LuFeB3P (Pbam)

The starting structure is that of LuNiB4 (Pbam), with Ni replaced by Fe, and the B on one of its sites replaced by P.

VASP relaxed the atoms and the lattice in PBE, with PBE PAW potentials (B, P, Fe_pv, Lu_3), a 520 eV cutoff, Gaussian smearing of 0.1 eV and 5×2×8 k-points along the computed cell's own vectors. The spins are collinear and spin–orbit coupling is left out, so no moment has an orbital part. An atom's moment is the part within a sphere round it, so the atoms' moments needn't add up to the cell's. In a test, such moments on V to Ni lay typically 0.2 to 0.4 μB from measured ordered moments. In a test, a search of spin orders like the one below ended with antiparallel spins for three in four known antiferromagnets, and with parallel ones for seven in eight ferromagnets.

Computing times, on virtual CPUs of a shared Intel Xeon server
Method | k-points | Work | Runs | Total CPU time
PBE (VASP) | 5×2×8 | 1 cell of 24 atoms, relaxed | 8 | 10 h
A total includes any relaxation, mostly from another method's geometry, and further runs for band edges, spin states, other properties or references, whose cells and meshes can differ.

A machine-learned potential finds that the relaxed structure, once disturbed, distorts and gains about 19 meV per atom or more. The PBE formation energy is against the pure elements, each relaxed by the same method, and has no fitted corrections. In a test on known compounds, such values lay typically 0.05 eV per atom from measured enthalpies, and over 0.18 in one case of ten. It doesn't show whether the crystal is stable against other compounds.

Net spin moment of the 24-atom cell: PBE gives 0.00 μB
Formation energy: PBE gives −0.331 eV/atom
Volume: PBE gives 10.51 Å³ per atom

In PBE the state given has antiparallel spins that cancel, and no gap or one of under 0.1 eV. Its spins started with sizes of 3 μB on Fe. The crystal was first relaxed from a start with parallel spins, and two other patterns of signs were then tried at that geometry. The lower lay 8 meV per atom of Fe below the first state, so it was relaxed in its turn and is the one given. The first had no atom with a moment of 0.1 μB or more, with a net moment of 0.00 μB for this cell. So small a difference leaves the true order open. The relaxation kept the symmetry of the atoms and their starting spins. Any distortions of under 0.02 Å were then averaged out.

The crystal is orthorhombic (Pbam). Its 24-atom cell in JSON:
{"lattice_angstrom": [[6.0458, 0.0, 0.0], [0.0, 11.899, 0.0], [0.0, 0.0, 3.5053]], "species": ["B", "B", "B", "B", "B", "B", "B", "B", "B", "B", "B", "B", "P", "P", "P", "P", "Fe", "Fe", "Fe", "Fe", "Lu", "Lu", "Lu", "Lu"], "fractional": [[0.8798, 0.4584, 0.0], [0.1202, 0.5416, 0.0], [0.3798, 0.0416, 0.0], [0.6202, 0.9584, 0.0], [0.999, 0.2027, 0.0], [0.001, 0.7973, 0.0], [0.499, 0.2973, 0.0], [0.501, 0.7027, 0.0], [0.7956, 0.3144, 0.0], [0.2044, 0.6856, 0.0], [0.2956, 0.1856, 0.0], [0.7044, 0.8144, 0.0], [0.8702, 0.0562, 0.0], [0.1298, 0.9438, 0.0], [0.3702, 0.4438, 0.0], [0.6298, 0.5562, 0.0], [0.6403, 0.406, 0.5], [0.3597, 0.594, 0.5], [0.1403, 0.094, 0.5], [0.8597, 0.906, 0.5], [0.6129, 0.1592, 0.5], [0.3871, 0.8408, 0.5], [0.1129, 0.3408, 0.5], [0.8871, 0.6592, 0.5]]}

Spin moments in μB, in the same order of atoms:
PBE: 0.00 0.00 0.00 0.00 0.01 −0.01 −0.01 0.01 −0.01 0.01 0.01 −0.01 0.01 −0.01 −0.01 0.01 0.78 −0.78 −0.78 0.78 0.00 0.00 0.00 0.00